Cs3GaF6 (P-1)

This crystal was modelled from Rb3GaF6 (P-1) by replacing Rb by Cs.

Method
The geometry is from PBEsol (our DFT code, 420 eV cutoff) under symmetry constraints. Single-point runs followed with the hybrid HSE06 (our DFT code). Values from the machine-learned potential PET-MAD-S 1.6+D3(BJ) follow a separate relaxation.

Computing times, on virtual CPUs of a shared Intel Xeon server
Method | k-points | One run
PBEsol (our DFT code) | 5×6×5 | 2.3 min on 1 CPU
MS0 (VASP) | 5×6×5 | not given
r2SCAN (our DFT code) | 5×6×5 | 2 min on 1 CPU
DD-r2SCANH (VASP) | 3×3×3 | not given
HSE06 (our DFT code) | 3×3×3 | 86 s on 1 CPU
HSE06+BSE (VASP) | 4×4×4 | not given
PET-MAD-S 1.6+D3(BJ) | n/a | 1 s on 1 CPU
One run is the wall time to compute the 10-atom cell from scratch, at fixed geometry with those k-points, plus any analysis of its bands, orbitals and charges, which differs between methods. One run of DD-r2SCANH (VASP) leaves out the run for its permittivity. The time of a method with +BSE in its name includes its semilocal bands and screening, but not the run whose gap it borrows.

Structure
The crystal is triclinic (P-1). Its primitive cell in extended XYZ format, in Å:
10
Lattice="6.5189 0.0039 -0.0162 3.261 5.6176 -0.006 0.0153 3.6769 5.5681" pbc="T T T"
F 1.667 2.481 3.607
F 8.129 6.817 1.939
F 3.47 3.515 1.869
F 6.325 5.783 3.677
F 2.238 1.169 1.306
F 7.557 8.129 4.24
Ga 3.267 1.84 2.776
Cs 0 0 0
Cs 3.256 5.539 4.1
Cs 6.539 3.759 1.446

Properties
Band gap (eV): PBEsol gives 5.99, HSE06 gives 8.23
Formation energy (eV/atom): PBEsol gives −2.811, PET-MAD-S 1.6+D3(BJ) gives −3.094
Volume per atom (Å³): PBEsol gives 20.38, PET-MAD-S 1.6+D3(BJ) gives 20.40
Mean static permittivity: PBEsol gives 8.7
Bulk modulus (GPa): PBEsol gives 33, PET-MAD-S 1.6+D3(BJ) gives 38

In PBEsol the gap is indirect; the valence edge is mainly F p. The hybrid DD-r2SCANH in the program VASP disagrees on the band gap, giving 11.38 eV. Excitons were added by the Bethe-Salpeter equation (HSE06+BSE, in VASP), on PBEsol bands moved rigidly to the gap of HSE06. In tests, such excitons' binding energies lay up to 35% above those of published calculations. The ions are held still. In a polar crystal their screening weakens the real binding, at times severalfold if it is well under 1 eV. The equation's k-mesh and limited bands can put its refractive index 5% off, or 10% near the absorption edge. HSE06's gap is often 1 to 3 eV too narrow in a wide-gap crystal, and about 1 eV in a thin film, which puts the excitons too low by as much, and an index up to 15% too high. In HSE06+BSE, the lowest direct exciton's binding energy is 1.72 eV, the lowest bright exciton's energy is 7.12 eV and the mean refractive index at 589 nm is 1.57. The binding energy counts from the smallest direct gap, and that exciton is dark or weak.

Experiment
A sample of this composition has been made, with a cell that fits Fddd (Morrison et al., 2023).

Stability
At 0 K, PBEsol finds no imaginary vibration at the zone centre, though PET-MAD-S 1.6+D3(BJ) finds it unstable, with imaginary vibration in a supercell of 80 atoms (down to 36i cm⁻¹).